Computed properties of Ti2Sn2S7Se (Cm)

The starting structure is that of SnS2 (P-3m1), with 1/8 of the S replaced by Se and 1/2 of the Sn replaced by Ti in one ordered arrangement.

How was it computed?
PBE+D3(BJ): plane-wave DFT (VASP), gave the structure

Computing times, on virtual CPUs of a shared server
Method | k-points | One run
PBE+D3(BJ) (VASP) | 6×6×5 | 3.1 min on 4 CPUs
One run is the wall time to compute the 12-atom cell from scratch, at fixed geometry with those k-points, plus any analysis of its bands, orbitals and charges, which differs between methods.

The density of states is a broadened average over interpolated bands, and can be 20% or more from the value at the Fermi level itself. The formation energy's elemental references include the S8 molecule.

Where are the atoms?
{"space_group": "Cm (No. 8)", "abc_angstrom": [11.204, 7.085, 6.285], "angles": [90, 91.16, 90], "sites": [["S", "2a", 0.3739, 0, 0.1526], ["S", "4b", 0.1214, 0.2523, 0.3163], ["S", "4b", 0.3777, 0.2465, 0.6894], ["S", "2a", 0.1215, 0, 0.8422], ["S", "2a", 0.6244, 0, 0.8467], ["Ti", "4b", 0.2451, 0.2441, 0.9974], ["Se", "2a", 0.8879, 0, 0.1536], ["Sn", "2a", 0.7524, 0, 0.504], ["Sn", "2a", 0.2513, 0, 0.4946]]}

What does the calculation predict?
Property | PBE+D3(BJ)
Formation energy (eV/atom) | −0.861
Volume per atom (Å³) | 20.78
Density of states within 0.4 eV of E_F (states/eV per atom) | 0.23

It has no band gap in PBE+D3(BJ), and the states at the Fermi level are mainly S p and Ti d.